Computed properties of CdHgSTe (Cm)

The starting structure is that of CdTe (F-43m), with 1/2 of the Cd replaced by Hg and 1/2 of the Te replaced by S in one ordered arrangement.

Our DFT code relaxed the cell in r2SCAN, with our DFT code's soft PAW datasets, plane waves to 500 eV, Gaussian smearing of 0.02 eV. A copy was also relaxed with the hybrid HSE06 (our DFT code), PBEsol (our DFT code) and the machine-learned potential PET-OMAD-S.

Computing times, on virtual CPUs of a shared Intel Xeon server
Method | k-points | One run
r2SCAN (our DFT code) | 6×6×4 | 5.7 min on 2 CPUs
PBEsol (our DFT code) | 6×6×4 | 4 min on 1 CPU
r2SCAN-L (VASP) | 6×6×4 | not given
r2SCAN (our DFT code, second run) | 6×6×4 | 2.9 min on 2 CPUs
HSE06 (our DFT code) | 4×4×2 | 4.6 min on 2 CPUs
HSE12 (our DFT code) | 4×4×2 | 3.7 min on 2 CPUs
PET-OMAD-S | n/a | under 1 s on 1 CPU
One run is the wall time to compute the 8-atom cell from scratch, at fixed geometry with those k-points, plus any analysis of its bands, orbitals and charges, which differs between methods. Semilocal runs correct the energies, forces and stresses of HSE06 (our DFT code) and HSE12 (our DFT code) for a coarse k-mesh, and a single run's time leaves them out.

Spin-orbit coupling is left out of the properties listed below, though the crystal holds Hg and Te. The formation energy's elemental references include the S8 molecule. The HSE06 k-mesh is coarse, which can put its gap about 0.05 eV off.

The crystal is monoclinic, Cm (No. 8), with a = 14.642 Å, b = 4.428 Å, c = 7.591 Å, β = 100.6°. Its sites are S 2a (0.4365, 0, 0.801), 2a (0.6916, 0, 0.571); Cd 2a (0.5145, 0, 0.525), 2a (0.7415, 0, 0.270); Te 2a (0.9379, 0, 0.320), 2a (0.1828, 0, 0.050); Hg 2a (0.9864, 0, 0.979), 2a (0.2588, 0, 0.734).

Property | r2SCAN | HSE06 | PBEsol | PET-OMAD-S
Band gap (eV) | 0.21 | 0.64 | 0.00 | n/a
Formation energy (eV/atom) | −0.414 | −0.438 | −0.306 | −0.298
Volume per atom (Å³) | 30.24 | 30.23 | 29.37 | 29.40
Bulk modulus (GPa) | n/a | n/a | n/a | 48
Harmonic-mean electron mass (m_e) | n/a | 0.070 | n/a | n/a
Harmonic-mean hole mass (m_e) | n/a | 0.17 | n/a | n/a

The r2SCAN gap is so narrow that the bands may be crossed or inverted. The hybrid HSE12 in our DFT code disagrees on the band gap, giving 0.91 eV.

At 0 K, r2SCAN finds no imaginary vibration at the zone centre.